Nb3PtO8 (Cm)

This crystal was built from V3NiO8 (Cm) by replacing V by Nb, then replacing Ni by Pt.

Our DFT code relaxed the cell in r2SCAN, with our DFT code's soft PAW datasets, plane waves to 500 eV, Gaussian smearing of 0.1 eV. That geometry also served for the hybrid HSE06 (our DFT code). A copy was also relaxed with PBEsol (our DFT code) and the machine-learned potential SevenNet-0.

Computing times, on virtual CPUs of a shared AMD EPYC server
Method | k-points | One run
r2SCAN (our DFT code) | 9×9×5 | 3 min on 1 CPU
r2SCAN (VASP) | 9×9×5 | not given
PBEsol (our DFT code) | 9×9×5 | 1.9 min on 1 CPU
OFR2 (VASP) | 9×9×5 | not given
r2SCAN+rVV10 (our DFT code) | 9×9×5 | 99 s on 1 CPU
HSE06 (our DFT code) | 9×9×5 | 78 s on 12 CPUs
SevenNet-0 | n/a | under 1 s on 1 CPU
PBEsol+DMFT (w2dynamics) | 10×10×6 | not given
One run is the wall time to compute the 12-atom cell from scratch, at fixed geometry with those k-points, plus any analysis of its bands, orbitals and charges, which differs between methods. DMFT's k-points and times are for primitive cells, which can have fewer atoms, and one run covers its bands and all the iterations of its loop.

A machine-learned potential finds that this structure, once disturbed, distorts and gains at least 8 meV per atom. HSE06 tends to make a metal's bands too wide and its moments too large, so a GGA is often nearer to measurement. The density of states is a broadened average over interpolated bands, and can be 20% or more from the value at the Fermi level itself.

The crystal is monoclinic, Cm (No. 8), with a = 12.380 Å, b = 3.954 Å, c = 6.993 Å, β = 101.8°. Its sites are O 2a (0.8820, 0, 0.632), 2a (0.8494, 0, 0.049), 2a (0.7284, 0, 0.304), 2a (0.6598, 0, 0.692), 2a (0.5428, 0, 0.059), 2a (0.4320, 0, 0.371), 2a (0.1676, 0, 0.984), 2a (0.0705, 0, 0.435); Nb 2a (0.8951, 0, 0.394), 2a (0.6964, 0, 0.971), 2a (0.6021, 0, 0.422); Pt 2a (0.0070, 0, 0.011).

At 0 K, PBEsol finds it unstable against strain.

Property | Method and value
Formation energy (eV/atom) | r2SCAN gives −2.285, PBEsol gives −2.135
Volume per atom (Å³) | r2SCAN gives 13.96, PBEsol gives 13.69, SevenNet-0 gives 14.08
Density of states within 0.4 eV of E_F (states/eV per atom) | r2SCAN gives 0.35, HSE06 gives 0.23, PBEsol gives 0.21
Highest phonon at Γ (cm⁻¹) | PBEsol gives 942, SevenNet-0 gives 893

It has no band gap in r2SCAN, and the states at the Fermi level are mainly Nb d. It has none in HSE06 either. Dynamical mean-field theory (PBEsol+DMFT in w2dynamics; U = 3.1 eV and J = 0.48 eV on Nb d; a static U of 8 eV on O p) describes the paramagnet at 600 K. Such results depend on U and J, and some true Mott insulators stay metals. The paramagnet is a Fermi liquid. It has a mass enhancement of 1.1 and no large unscreened d moment.